Relaxed structures from a DFT study of interstitial Pd in Al2O3 (R-3c)

They can include metastable forms and reference structures, such as a clean host or a free molecule. Learned potentials proposed many of the starting structures, and made any amorphous part.

A periodic cell (Al76O114Pd, charge -1, atomic moments summing to 0.8 μB), relaxed in r2SCAN:
191
Lattice="7.1392 9.6176 4.3319 11.8987 -1.3739 -4.3319 -4.7595 10.9915 -4.3319" pbc="T T T"
O 7.863 8.14 -7.582
O 5.484 9.734 -7.573
O 8.072 10.965 -7.591
Al 7.136 9.626 -6.74
Al 9.547 13.674 -6.552
Al 7.129 6.887 -6.256
Al 4.754 11.005 -6.26
Al 9.528 10.968 -6.251
O 1.655 8.396 -5.457
O 8.784 4.249 -5.429
O 6.22 5.504 -5.418
O 10.904 5.602 -5.449
O 4.038 6.772 -5.425
O 8.756 6.783 -5.41
O 6.401 8.371 -5.417
O 11.168 8.375 -5.423
O 3.839 9.634 -5.417
O 8.592 9.614 -5.415
O 1.653 10.897 -5.426
O 6.415 10.899 -5.425
O 11.186 10.88 -5.405
O 4.026 12.481 -5.418
O 11.014 13.746 -5.362
O 6.164 13.776 -5.351
O 8.806 14.999 -5.372
O 8.864 12.418 -5.294
Al 11.798 4.202 -4.806
Al 7.143 4.127 -4.575
Al -0.014 8.278 -4.638
Al 4.753 8.257 -4.574
Al 9.517 8.251 -4.577
Al 2.391 12.371 -4.577
Al 7.14 12.386 -4.585
Al 11.92 12.362 -4.56
Al 9.529 16.499 -4.566
Al 11.865 1.367 -4.058
Al 4.77 5.503 -4.106
Al 9.496 5.524 -4.089
Al -2.39 9.631 -4.101
Al 2.372 9.634 -4.103
Al 7.132 9.628 -4.093
Al 11.9 9.621 -4.099
Al 4.762 13.749 -4.089
Al 11.905 17.874 -4.08
Al 9.529 13.74 -4.015
O 0.717 7.151 -3.412
O 8.046 0.001 -3.257
O 10.199 1.25 -3.255
O 7.874 2.871 -3.259
O 5.694 4.127 -3.269
O 10.443 4.133 -3.297
O 3.12 5.381 -3.326
O 7.86 5.4 -3.252
O 5.484 6.989 -3.257
O -1.485 8.281 -3.271
O 3.293 8.257 -3.263
O 5.481 9.513 -3.255
O 10.246 9.513 -3.26
O 0.723 9.574 -3.267
O -1.648 11.094 -3.252
O 3.112 11.111 -3.254
O 12.639 11.106 -3.252
O 0.94 12.384 -3.25
O 15.01 15.236 -3.251
O 12.595 5.465 -3.175
O 10.228 7.003 -3.246
O 8.051 8.255 -3.25
O 12.819 8.266 -3.243
O 7.856 11.098 -3.249
O 5.679 12.364 -3.247
O 10.47 12.365 -3.223
O -1.602 13.575 -3.199
O 3.123 13.634 -3.246
O 7.867 13.636 -3.233
O 12.652 13.633 -3.247
O 5.478 15.239 -3.244
O 10.261 15.235 -3.231
O 8.066 16.496 -3.246
O 12.83 16.495 -3.242
O 10.254 17.761 -3.243
O 12.463 2.574 -2.844
Al 4.783 2.754 -2.405
Al 9.526 2.764 -2.409
Al -2.391 6.904 -2.423
Al 2.337 6.885 -2.445
Al 7.128 6.883 -2.405
Al 11.875 6.906 -2.381
Al 0.005 11.024 -2.413
Al 4.759 10.996 -2.411
Al 9.516 10.986 -2.424
Al 14.281 10.997 -2.41
Al 2.396 15.116 -2.412
Al 7.124 15.128 -2.393
Al 11.915 15.118 -2.41
Al 9.515 19.248 -2.416
Al 2.35 4.099 -2.171
Al 11.902 4.119 -1.956
Al 0.001 8.296 -1.986
Al 4.764 0.017 -1.937
Al 7.137 4.135 -1.926
Al 4.745 8.246 -1.931
Al 9.508 8.249 -1.932
Al 14.283 8.261 -1.919
Al 2.389 12.376 -1.931
Al 7.129 12.368 -1.937
Al 11.91 12.357 -1.929
Al 16.634 12.364 -1.941
Al 0.059 16.514 -1.874
Al 4.758 16.496 -1.933
Al 9.524 16.511 -1.93
O 1.166 5.648 -1.823
O 1.44 2.63 -1.175
O 4.041 1.485 -1.085
O 6.253 2.739 -1.094
O -0.786 3.964 -1.097
O 4.13 3.994 -1.115
O 8.779 4.03 -1.094
O 6.413 5.626 -1.084
O 11.163 5.614 -1.069
O 3.819 6.884 -1.093
O 8.598 6.878 -1.086
O 13.367 6.894 -1.06
O 1.633 8.144 -1.084
O 6.408 8.147 -1.097
O 11.163 8.143 -1.087
O 15.933 8.148 -1.078
O 4.024 9.737 -1.088
O 8.79 9.725 -1.093
O 13.547 9.739 -1.086
O 1.464 11.007 -1.086
O 6.214 10.994 -1.088
O 10.987 10.98 -1.095
O 15.72 10.993 -1.092
O 8.81 12.227 -1.145
O 4.033 12.262 -1.089
O 13.552 12.26 -1.088
O 1.665 13.857 -1.079
O 6.404 13.862 -1.105
O 11.186 13.852 -1.115
O 3.846 15.119 -1.08
O 8.6 15.132 -1.101
O 1.683 16.385 -1.067
O 6.398 16.39 -1.111
O 4.031 17.979 -1.09
O 6.214 19.256 -1.109
O 15.967 5.641 -1.029
Al 9.519 13.725 -0.357
Al 4.781 13.748 -0.253
Al 2.386 1.361 -0.245
Al 4.758 5.529 -0.22
Al 9.522 5.498 -0.243
Al 2.372 9.636 -0.248
Al 7.136 9.62 -0.246
Al 11.901 9.621 -0.244
Al 16.646 9.623 -0.243
Al 2.393 17.878 -0.235
Pd 1.96 4.683 -0.044
Al 4.781 2.763 0.235
Al 7.16 6.881 0.235
Al 11.901 6.868 0.243
Al 4.754 10.993 0.232
Al 9.518 10.981 0.217
Al 14.281 11.001 0.238
Al 2.396 15.121 0.238
Al 7.187 15.139 0.293
Al 2.38 6.947 0.365
O 8.051 13.575 0.891
O 10.288 12.462 1.026
O 5.52 4.238 1.09
O 8.07 5.501 1.081
O 5.568 6.81 1.1
O 10.249 6.773 1.077
O 3.127 8.414 1.105
O 7.882 8.361 1.073
O 12.622 8.367 1.074
O 5.681 9.626 1.08
O 10.443 9.628 1.072
O 3.107 10.9 1.076
O 7.863 10.854 1.055
O 12.634 10.888 1.076
O 5.473 12.475 1.066
O 3.309 13.75 1.081
O 5.512 15.019 1.09
O 3.493 5.67 1.258
Al 4.784 8.255 1.94
Al 9.523 8.254 1.915
Al 7.119 12.329 1.905
Al 7.148 9.619 2.402
O 8.795 9.494 3.243
O 6.389 11.084 3.246
O 6.233 8.262 3.261

A periodic cell (Al76O114Pd, charge +1, atomic moments summing to 1 μB), relaxed in r2SCAN:
191
Lattice="7.1392 9.6176 4.3319 11.8987 -1.3739 -4.3319 -4.7595 10.9915 -4.3319" pbc="T T T"
O 7.863 8.13 -7.578
O 5.486 9.731 -7.577
O 8.074 10.985 -7.576
Al 7.133 9.611 -6.733
Al 9.541 13.617 -6.407
Al 7.137 6.875 -6.255
Al 4.752 10.988 -6.253
Al 9.542 10.912 -6.217
O 8.787 4.233 -5.415
O 6.22 5.497 -5.414
O 10.938 5.535 -5.429
O 4.035 6.767 -5.422
O 8.775 6.762 -5.409
O 1.65 8.369 -5.429
O 6.404 8.356 -5.412
O 11.171 8.35 -5.408
O 3.834 9.62 -5.417
O 8.589 9.592 -5.401
O 11.184 10.847 -5.363
O 1.649 10.885 -5.417
O 6.408 10.876 -5.415
O 4.031 12.478 -5.414
O 6.204 13.736 -5.391
O 8.786 14.968 -5.369
O 8.805 12.4 -5.316
O 11.006 13.749 -5.348
Al 7.14 4.121 -4.573
Al 11.827 4.179 -4.63
Al 4.757 8.249 -4.576
Al 9.522 8.23 -4.563
Al -0.004 8.255 -4.594
Al 2.395 12.357 -4.572
Al 9.524 16.49 -4.567
Al 7.116 12.348 -4.549
Al 11.921 12.345 -4.544
Al 11.833 1.322 -4.078
Al 4.772 5.507 -4.108
Al 9.491 5.507 -4.09
Al -2.388 9.591 -4.093
Al 2.376 9.629 -4.099
Al 7.136 9.606 -4.083
Al 11.898 9.607 -4.076
Al 4.754 13.741 -4.088
Al 11.901 17.865 -4.084
Al 9.518 13.737 -3.939
O 8.051 -0.001 -3.25
O 5.682 4.126 -3.256
O 10.427 4.134 -3.262
O 3.095 5.414 -3.327
O 12.637 5.354 -3.282
O 0.711 7.026 -3.32
O -1.467 8.24 -3.258
O 3.301 8.259 -3.258
O 0.728 9.517 -3.254
O 3.117 11.102 -3.25
O 5.483 15.227 -3.256
O 8.06 16.488 -3.26
O 10.246 17.755 -3.252
O 10.213 1.251 -3.244
O 7.863 2.862 -3.245
O 7.858 5.386 -3.246
O 5.483 6.982 -3.242
O 10.248 6.974 -3.246
O 8.062 8.238 -3.243
O 12.822 8.239 -3.245
O 5.487 9.504 -3.247
O 10.245 9.494 -3.239
O -1.651 11.045 -3.235
O 7.855 11.089 -3.235
O 12.634 11.097 -3.235
O 0.951 12.345 -3.24
O 5.675 12.362 -3.244
O 10.451 12.354 -3.212
O 3.107 13.633 -3.247
O 7.854 13.623 -3.219
O 12.639 13.624 -3.242
O 10.255 15.233 -3.223
O 15.005 15.228 -3.248
O 12.824 16.49 -3.248
O 12.499 2.771 -3.113
O -1.528 13.465 -3.095
Al 2.352 6.915 -2.462
Al 4.776 2.747 -2.411
Al 9.511 2.752 -2.404
Al -2.39 6.876 -2.411
Al 7.139 6.875 -2.404
Al 11.9 6.86 -2.41
Al 0.011 10.984 -2.395
Al 4.758 10.988 -2.405
Al 9.512 10.969 -2.402
Al 14.285 10.996 -2.402
Al 2.382 15.117 -2.402
Al 7.121 15.127 -2.413
Al 11.919 15.118 -2.407
Al 9.514 19.239 -2.412
Al 2.351 4.153 -2.221
Al 4.76 0.006 -1.926
Al 7.142 4.124 -1.925
Al 11.883 4.11 -1.916
Al 4.757 8.249 -1.93
Al 9.523 8.238 -1.919
Al -0.01 8.26 -1.945
Al 14.276 8.251 -1.924
Al 2.388 12.367 -1.924
Al 7.119 12.36 -1.918
Al 11.914 12.351 -1.916
Al 16.652 12.367 -1.927
Al 0.025 16.514 -1.9
Al 4.751 16.488 -1.93
Al 9.523 16.51 -1.93
O 1.465 5.728 -1.348
O 4.032 1.506 -1.07
O 1.457 2.676 -1.134
O 6.226 2.744 -1.074
O -0.721 4.001 -1.078
O 8.791 4.012 -1.087
O 4.108 4.066 -1.144
O 6.436 5.62 -1.082
O 11.177 5.6 -1.092
O 15.942 5.621 -1.06
O 3.811 6.87 -1.09
O 8.606 6.87 -1.079
O 13.362 6.855 -1.099
O 6.409 8.135 -1.083
O 11.176 8.125 -1.083
O 15.924 8.133 -1.082
O 1.65 8.179 -1.091
O 4.034 9.734 -1.084
O 8.79 9.724 -1.077
O 13.55 9.73 -1.079
O 1.462 11.002 -1.078
O 6.213 10.991 -1.076
O 10.979 10.984 -1.079
O 15.734 10.994 -1.082
O 8.786 12.242 -1.109
O 4.032 12.256 -1.082
O 13.553 12.252 -1.075
O 1.651 13.852 -1.084
O 6.396 13.856 -1.09
O 11.181 13.852 -1.109
O 3.835 15.114 -1.082
O 8.588 15.124 -1.116
O 1.658 16.379 -1.077
O 6.401 16.381 -1.1
O 4.028 17.97 -1.086
O 6.217 19.24 -1.092
Al 9.518 13.74 -0.372
Al 2.396 1.31 -0.211
Al 9.523 5.493 -0.243
Al 4.824 5.56 -0.233
Al 7.136 9.617 -0.241
Al 11.899 9.612 -0.241
Al 16.631 9.608 -0.241
Al 2.385 9.658 -0.244
Al 4.755 13.742 -0.242
Al 2.382 17.866 -0.236
Pd 2.337 4.269 0.064
Al 7.174 6.887 0.245
Al 11.9 6.872 0.237
Al 2.385 6.984 0.229
Al 4.759 10.994 0.241
Al 9.521 10.981 0.231
Al 14.276 10.993 0.244
Al 2.385 15.116 0.245
Al 7.12 15.129 0.217
Al 4.81 2.715 0.272
O 10.266 12.485 1.036
O 8.035 13.704 0.998
O 5.473 4.249 1.089
O 8.063 5.495 1.084
O 5.535 6.786 1.089
O 10.249 6.758 1.077
O 3.125 8.405 1.082
O 7.881 8.367 1.085
O 12.626 8.358 1.077
O 5.688 9.628 1.087
O 10.443 9.625 1.09
O 3.109 10.895 1.083
O 7.87 10.88 1.078
O 12.627 10.881 1.087
O 5.48 12.478 1.084
O 3.304 13.744 1.085
O 5.491 15.005 1.089
O 3.367 5.692 1.169
Al 9.528 8.242 1.924
Al 4.773 8.259 1.933
Al 7.115 12.349 1.91
Al 7.144 9.615 2.408
O 6.221 8.25 3.254
O 8.79 9.492 3.253
O 6.393 11.097 3.252

A periodic cell (Al76O114Pd, charge +3, atomic moments summing to 1 μB), relaxed in r2SCAN:
191
Lattice="7.1392 9.6176 4.3319 11.8987 -1.3739 -4.3319 -4.7595 10.9915 -4.3319" pbc="T T T"
O 7.871 8.14 -7.594
O 5.502 9.74 -7.597
O 8.103 10.985 -7.593
Al 7.137 9.602 -6.736
Al 7.126 6.879 -6.261
Al 4.763 10.977 -6.258
Al 9.535 13.722 -6.348
Al 9.506 10.941 -6.218
O 10.85 5.672 -5.459
O 8.799 4.231 -5.405
O 6.221 5.491 -5.42
O 4.043 6.766 -5.425
O 8.738 6.787 -5.412
O 1.651 8.361 -5.409
O 6.401 8.362 -5.423
O 11.164 8.386 -5.429
O 3.837 9.618 -5.423
O 8.587 9.604 -5.415
O 1.655 10.887 -5.421
O 6.42 10.882 -5.43
O 11.169 10.912 -5.437
O 4.042 12.474 -5.419
O 6.245 13.729 -5.423
O 8.824 12.428 -5.32
O 11.013 13.772 -5.342
O 8.759 15.002 -5.335
Al 7.145 4.116 -4.582
Pd 11.863 4.123 -4.558
Al 4.761 8.25 -4.582
Al 9.514 8.241 -4.573
Al -0.004 8.255 -4.586
Al 2.405 12.351 -4.58
Al 11.929 12.357 -4.552
Al 7.125 12.344 -4.546
Al 9.52 16.513 -4.549
Al 11.847 1.287 -4.073
Al 4.789 5.509 -4.125
Al 9.48 5.535 -4.111
Al -2.381 9.605 -4.102
Al 2.383 9.624 -4.102
Al 7.133 9.609 -4.088
Al 11.895 9.614 -4.095
Al 4.757 13.744 -4.08
Al 11.907 17.865 -4.091
Al 9.52 13.736 -3.893
O 8.072 -0.001 -3.256
O 3.109 5.408 -3.345
O 7.853 5.383 -3.253
O 12.822 8.236 -3.264
O -1.457 8.26 -3.284
O 3.308 8.254 -3.254
O 5.486 9.507 -3.253
O 10.246 9.505 -3.261
O -1.639 11.137 -3.259
O 3.11 11.104 -3.258
O 12.632 11.095 -3.259
O 5.676 12.365 -3.253
O 3.101 13.63 -3.263
O 12.644 13.621 -3.252
O -1.622 13.76 -3.268
O 5.486 15.23 -3.257
O 15.005 15.23 -3.256
O 12.824 16.49 -3.262
O 10.255 17.756 -3.257
O 10.246 1.268 -3.246
O 12.825 2.679 -3.192
O 7.858 2.853 -3.246
O 5.66 4.124 -3.238
O 10.388 4.154 -3.167
O 12.67 5.393 -3.203
O 0.732 6.954 -3.224
O 5.484 6.982 -3.246
O 10.241 6.988 -3.244
O 8.057 8.248 -3.243
O 0.737 9.502 -3.247
O 7.856 11.094 -3.245
O 0.935 12.352 -3.248
O 10.457 12.353 -3.216
O 7.852 13.626 -3.214
O 10.256 15.241 -3.219
O 8.062 16.5 -3.246
Al 2.405 6.898 -2.456
Al 4.802 2.703 -2.449
Al 9.49 2.722 -2.384
Al -2.395 6.894 -2.429
Al 7.141 6.877 -2.416
Al 11.875 6.914 -2.387
Al 0.013 10.991 -2.402
Al 4.753 10.988 -2.416
Al 9.513 10.967 -2.417
Al 14.279 10.98 -2.417
Al 2.397 15.112 -2.405
Al 7.121 15.134 -2.407
Al 11.925 15.117 -2.418
Al 9.524 19.242 -2.414
Al 2.403 4.104 -2.317
Al -0.01 8.276 -1.95
Al 16.617 12.371 -1.95
Al 4.772 -0.013 -1.938
Al 7.155 4.127 -1.942
Al 9.509 8.242 -1.926
Al 14.279 8.247 -1.927
Al 4.771 8.256 -1.937
Al 11.921 12.344 -1.925
Al 2.388 12.365 -1.927
Al 7.113 12.357 -1.92
Al 0.055 16.493 -1.889
Al 4.756 16.494 -1.923
Al 9.528 16.514 -1.921
Al 11.868 4.162 -1.84
O 4.044 1.511 -1.082
O 1.595 2.824 -1.06
O 6.204 2.763 -1.086
O -0.756 3.889 -1.118
O 8.796 4.005 -1.081
O 3.935 4.058 -1.064
O 1.803 5.45 -1.13
O 6.43 5.604 -1.094
O 11.162 5.633 -1.069
O 15.912 5.587 -1.105
O 3.838 6.862 -1.075
O 8.593 6.871 -1.083
O 13.354 6.866 -1.096
O 1.646 8.083 -1.078
O 6.403 8.123 -1.076
O 11.165 8.138 -1.083
O 15.933 8.124 -1.089
O 4.021 9.721 -1.089
O 8.786 9.726 -1.083
O 13.553 9.724 -1.092
O 1.455 10.993 -1.091
O 6.211 10.985 -1.081
O 10.981 10.976 -1.092
O 15.739 10.982 -1.093
O 4.027 12.249 -1.095
O 8.786 12.239 -1.116
O 13.557 12.247 -1.081
O 11.191 13.849 -1.124
O 1.653 13.856 -1.099
O 6.4 13.856 -1.085
O 3.842 15.114 -1.087
O 8.586 15.129 -1.114
O 1.673 16.377 -1.086
O 6.408 16.381 -1.081
O 4.031 17.98 -1.092
O 6.219 19.252 -1.086
Al 9.525 13.743 -0.441
Al 2.409 1.283 -0.26
Al 4.844 5.543 -0.261
Al 7.133 9.613 -0.252
Al 11.906 9.612 -0.251
Al 16.644 9.606 -0.253
Al 4.751 13.734 -0.256
Al 9.508 5.504 -0.233
Al 2.375 9.637 -0.249
Al 2.391 17.866 -0.241
Al 2.408 4.1 0.002
Al 4.857 2.713 0.248
Al 7.159 6.882 0.24
Al 2.407 6.96 0.241
Al 4.746 10.98 0.223
Al 9.528 10.962 0.208
Al 14.288 10.982 0.226
Al 2.389 15.116 0.24
Al 7.114 15.123 0.225
Al 11.895 6.878 0.254
O 10.299 12.459 1.003
O 8.043 13.704 1.013
O 5.472 4.25 1.07
O 3.183 5.412 1.059
O 8.055 5.5 1.08
O 5.46 6.743 1.078
O 10.246 6.759 1.086
O 3.125 8.366 1.087
O 7.869 8.362 1.079
O 12.634 8.354 1.079
O 5.689 9.623 1.082
O 10.448 9.622 1.085
O 3.105 10.873 1.074
O 7.891 10.894 1.09
O 12.644 10.861 1.075
O 5.462 12.466 1.059
O 3.296 13.737 1.076
O 5.489 14.998 1.1
Al 9.528 8.24 1.914
Al 4.768 8.256 1.933
Al 7.085 12.343 1.851
Al 7.142 9.596 2.39
O 6.213 8.233 3.237
O 8.789 9.5 3.233
O 6.449 11.096 3.247

A periodic cell (Al32O48Pd, charge +2, atomic moments summing to 1.9 μB), relaxed in r2SCAN:
81
Lattice="-4.7595 -8.2436 0 -9.5189 0 0 -4.7595 -2.7479 -8.6638" pbc="T T T"
Al -14.302 -8.221 -8.472
Al -11.897 -4.084 -8.461
Al -7.181 -4.091 -8.446
Al -9.555 -8.237 -8.273
O -13.522 -6.737 -7.685
O -6.261 -5.505 -7.677
O -13.572 -4.176 -7.716
O -13.389 -9.567 -7.644
O -8.604 -9.598 -7.559
O -11.202 -8.352 -7.556
O -15.934 -8.317 -7.583
O -8.847 -6.736 -7.606
O -11.026 -5.458 -7.57
O -8.81 -4.213 -7.588
O -11.206 -2.601 -7.599
O -6.436 -2.641 -7.559
Al -11.909 -6.862 -6.769
Al -7.207 -6.865 -6.806
Al -9.55 -2.695 -6.789
Al -4.76 -2.733 -6.765
Al -14.279 -5.475 -6.673
Al -16.689 -9.604 -6.266
Al -11.928 -9.571 -6.281
Al -9.551 -5.472 -6.283
O -7.953 -5.804 -5.491
O -5.273 -4.132 -5.513
O -8.239 -2.499 -5.484
O -15.096 -9.689 -5.426
O -10.275 -9.745 -5.416
O -12.659 -8.059 -5.424
O -7.878 -8.149 -5.423
O -15.096 -6.755 -5.421
O -10.491 -6.847 -5.435
O -12.732 -5.544 -5.414
O -10.241 -3.987 -5.434
O -12.832 -2.728 -5.405
Pd -7.21 -4.059 -4.665
Al -14.3 -8.296 -4.621
Al -9.54 -8.22 -4.592
Al -11.838 -4.051 -4.614
Al -4.772 -5.468 -4.358
Al -11.849 -6.873 -4.099
Al -7.236 -6.893 -4.107
Al -9.54 -2.704 -4.115
Al -4.775 -2.632 -4.076
O -10.984 -8.216 -3.264
O -6.218 -8.199 -3.284
O -8.834 -6.945 -3.261
O -13.565 -6.815 -3.286
O -11.222 -5.345 -3.281
O -3.972 -4.18 -3.284
O -11.23 -2.841 -3.27
O -8.814 -1.182 -3.264
O -4.035 -1.199 -3.259
O -6.252 -5.499 -3.227
O -8.718 -4.028 -3.137
O -6.329 -2.765 -3.14
Al -9.557 -5.473 -2.419
Al -7.15 -1.31 -2.411
Al -2.407 -1.337 -2.433
Al -4.786 -5.481 -2.053
Al -7.174 -4.046 -1.958
Al -14.318 -8.232 -1.933
Al -9.534 -8.21 -1.921
Al -11.906 -4.094 -1.929
O -12.651 -8.284 -1.137
O -7.879 -8.331 -1.1
O -10.277 -6.72 -1.11
O -8.053 -5.471 -1.137
O -10.284 -4.225 -1.107
O -7.874 -2.565 -1.125
O -3.163 -2.626 -1.131
O -10.49 -1.353 -1.147
O -5.694 -1.314 -1.061
O -5.487 -6.778 -1.003
O -12.824 -5.444 -1.034
O -5.555 -4.22 -1.02
Al -9.535 -2.715 -0.454
Al -11.906 -6.845 -0.243
Al -7.187 -6.848 -0.248
Al -4.79 -2.713 -0.248

A periodic cell (Al76O114Pd, charge +2, atomic moments summing to 1.9 μB), relaxed in r2SCAN:
191
Lattice="7.1392 9.6176 4.3319 11.8987 -1.3739 -4.3319 -4.7595 10.9915 -4.3319" pbc="T T T"
O 7.866 8.151 -7.597
O 5.494 9.739 -7.591
O 8.094 11.003 -7.6
Al 7.134 9.617 -6.742
Al 9.517 13.736 -6.361
Al 7.124 6.889 -6.259
Al 4.76 10.991 -6.262
Al 9.5 10.955 -6.227
O 10.831 5.709 -5.469
O 8.801 4.232 -5.406
O 6.219 5.496 -5.423
O 4.045 6.773 -5.43
O 8.723 6.796 -5.407
O 1.649 8.367 -5.407
O 6.396 8.373 -5.425
O 11.162 8.4 -5.431
O 3.834 9.627 -5.42
O 8.585 9.613 -5.419
O 1.653 10.894 -5.418
O 6.417 10.891 -5.43
O 11.164 10.923 -5.44
O 4.04 12.482 -5.418
O 6.246 13.746 -5.423
O 8.817 12.437 -5.326
O 11.005 13.776 -5.349
O 8.754 15.003 -5.326
Al 7.154 4.124 -4.58
Pd 11.849 4.152 -4.64
Al 9.511 8.24 -4.575
Al -0.007 8.258 -4.58
Al 4.758 8.255 -4.581
Al 2.404 12.36 -4.58
Al 7.12 12.362 -4.555
Al 11.923 12.366 -4.556
Al 9.509 16.52 -4.553
Al 11.832 1.319 -4.104
Al 4.793 5.513 -4.13
Al 9.505 5.522 -4.091
Al -2.384 9.615 -4.104
Al 2.38 9.625 -4.099
Al 7.132 9.619 -4.093
Al 11.892 9.621 -4.095
Al 4.755 13.756 -4.085
Al 11.903 17.869 -4.092
Al 9.512 13.749 -3.907
O 3.119 5.407 -3.369
O 8.067 0.003 -3.256
O 7.85 5.391 -3.253
O 5.487 6.989 -3.251
O -1.462 8.271 -3.291
O 3.304 8.253 -3.252
O 12.821 8.255 -3.257
O 5.483 9.514 -3.255
O 10.243 9.518 -3.265
O -1.644 11.147 -3.261
O 3.105 11.108 -3.26
O 12.629 11.105 -3.26
O 5.672 12.374 -3.256
O 3.098 13.632 -3.257
O 12.642 13.629 -3.256
O -1.63 13.771 -3.274
O 15.004 15.237 -3.255
O 12.822 16.495 -3.263
O 10.24 1.271 -3.245
O 12.82 2.711 -3.214
O 7.855 2.859 -3.243
O 5.662 4.131 -3.239
O 0.735 6.961 -3.224
O 10.244 7.004 -3.239
O 8.055 8.259 -3.243
O 0.734 9.51 -3.246
O 7.853 11.103 -3.249
O 0.929 12.362 -3.249
O 10.452 12.364 -3.221
O 7.85 13.631 -3.212
O 5.483 15.237 -3.248
O 10.254 15.247 -3.221
O 8.062 16.508 -3.237
O 10.256 17.76 -3.249
O 10.35 4.18 -3.11
O 12.714 5.452 -3.106
Al 4.801 2.714 -2.444
Al 9.498 2.748 -2.383
Al -2.397 6.902 -2.418
Al 2.413 6.883 -2.434
Al 7.142 6.883 -2.419
Al 11.89 6.918 -2.377
Al 0.007 11 -2.403
Al 4.749 10.997 -2.421
Al 9.51 10.975 -2.421
Al 14.279 10.988 -2.415
Al 2.395 15.119 -2.405
Al 7.12 15.14 -2.405
Al 11.922 15.122 -2.421
Al 9.522 19.249 -2.412
Al 2.404 4.113 -2.326
Al 4.77 -0.004 -1.935
Al 7.155 4.134 -1.939
Al 11.861 4.195 -1.904
Al 9.514 8.247 -1.93
Al -0.011 8.282 -1.947
Al 4.77 8.262 -1.935
Al 14.278 8.257 -1.921
Al 2.383 12.371 -1.93
Al 7.111 12.364 -1.925
Al 11.921 12.351 -1.929
Al 16.633 12.361 -1.942
Al 0.048 16.497 -1.894
Al 4.755 16.501 -1.922
Al 9.526 16.521 -1.922
O -0.786 3.787 -1.163
O 1.889 5.463 -1.171
O 4.042 1.512 -1.082
O 1.603 2.831 -1.069
O 6.206 2.765 -1.086
O 3.959 4.048 -1.06
O 8.773 4.009 -1.051
O 6.427 5.613 -1.093
O 15.906 5.592 -1.105
O 3.856 6.889 -1.068
O 8.594 6.878 -1.082
O 13.361 6.908 -1.052
O 1.643 8.094 -1.072
O 6.408 8.132 -1.08
O 15.934 8.128 -1.087
O 11.163 8.153 -1.08
O 4.016 9.731 -1.094
O 8.786 9.732 -1.086
O 13.548 9.736 -1.09
O 1.452 11.001 -1.091
O 6.21 10.986 -1.092
O 10.979 10.985 -1.095
O 15.727 10.978 -1.095
O 8.785 12.245 -1.119
O 4.022 12.254 -1.105
O 13.555 12.257 -1.082
O 1.649 13.86 -1.098
O 6.398 13.861 -1.088
O 11.19 13.853 -1.132
O 3.839 15.119 -1.085
O 8.585 15.135 -1.117
O 1.668 16.381 -1.083
O 6.406 16.386 -1.077
O 4.028 17.986 -1.091
O 6.219 19.258 -1.085
O 11.164 5.649 -1.047
Al 9.525 13.752 -0.443
Al 2.399 1.299 -0.263
Al 4.836 5.556 -0.262
Al 7.133 9.619 -0.254
Al 16.651 9.609 -0.256
Al 4.749 13.734 -0.254
Al 9.512 5.508 -0.233
Al 2.37 9.64 -0.245
Al 11.905 9.622 -0.248
Al 2.388 17.868 -0.239
Al 2.396 4.127 -0.012
Al 4.849 2.727 0.243
Al 7.159 6.886 0.237
Al 4.74 10.978 0.213
Al 9.525 10.971 0.205
Al 14.29 10.99 0.227
Al 2.39 15.12 0.241
Al 7.113 15.126 0.232
Al 11.895 6.887 0.257
Al 2.367 6.965 0.267
O 5.451 12.455 1.025
O 10.301 12.462 1
O 8.043 13.703 1.002
O 5.475 4.257 1.073
O 3.192 5.42 1.057
O 8.054 5.51 1.087
O 5.463 6.748 1.081
O 10.245 6.769 1.093
O 3.125 8.38 1.087
O 7.871 8.365 1.078
O 12.628 8.366 1.09
O 5.686 9.619 1.072
O 10.445 9.631 1.084
O 3.102 10.881 1.072
O 7.887 10.894 1.083
O 12.642 10.871 1.075
O 3.295 13.741 1.077
O 5.487 15 1.099
Al 7.063 12.335 1.845
Al 9.529 8.248 1.915
Al 4.763 8.259 1.929
Al 7.14 9.587 2.39
O 6.209 8.226 3.234
O 8.792 9.504 3.23
O 6.45 11.045 3.251
